Hexagonal Ni2AuIn from first principles

The starting structure is that of NiIn (P6/mmm), with 1/2 of the In replaced by Au in one ordered arrangement.

How was it computed?
r2SCAN: meta-GGA DFT, gave the structure
HSE06: hybrid DFT, at the r2SCAN geometry
PBEsol: plane-wave DFT, relaxed for itself

Computing times, on virtual CPUs of a shared Intel Xeon server
Method | k-points | One run
r2SCAN | 7×7×4 | 1.7 min on 2 CPUs
PBEsol | 7×7×4 | 74 s on 2 CPUs
r2SCAN (second run) | 7×7×4 | 1.9 min on 1 CPU
HSE06 | 7×7×4 | 3.4 min on 8 CPUs
HSEsol | 7×7×4 | 3.4 min on 8 CPUs
One run is the wall time to compute the 12-atom cell from scratch, at fixed geometry with those k-points, plus any analysis of its bands, orbitals and charges, which differs between methods.

The properties listed below are for a state with no moment on Ni. HSE06 tends to make a metal's bands too wide and its moments too large, so a GGA is often nearer to measurement. The density of states is a broadened average over interpolated bands, and can be 20% or more from the value at the Fermi level itself.

What does the calculation predict?
Property | Method and value
Formation energy (eV/atom) | r2SCAN gives −0.010, PBEsol gives −0.012
Volume per atom (Å³) | r2SCAN gives 16.27, PBEsol gives 15.86
Bulk modulus (GPa) | PBEsol gives 129
Density of states within 0.4 eV of E_F (states/eV per atom) | r2SCAN gives 0.76, HSE06 gives 0.44, PBEsol gives 0.83
Shear modulus (GPa) | PBEsol gives 40
Debye temperature from elasticity (K) | PBEsol gives 253

It has no band gap in r2SCAN, and the states at the Fermi level are mainly Ni d. It has none in HSE06 or HSEsol either.

What is known of its stability?
At 0 K, PBEsol finds no imaginary vibration at the zone centre.

Where are the atoms?
data_Ni2AuIn
_symmetry_space_group_name_H-M 'P6mm'
_symmetry_Int_Tables_number 183
_cell_length_a 5.118
_cell_length_b 5.118
_cell_length_c 8.61
_cell_angle_alpha 90
_cell_angle_beta 90
_cell_angle_gamma 120
loop_
_atom_site_label
_atom_site_fract_x
_atom_site_fract_y
_atom_site_fract_z
Ni1 0 0.5 0.9961
Ni2 0 0.5 0.4982
In1 0 0 0.0406
In2 0.3333 0.6667 0.7481
Au1 0.3333 0.6667 0.2481
Au2 0 0 0.4841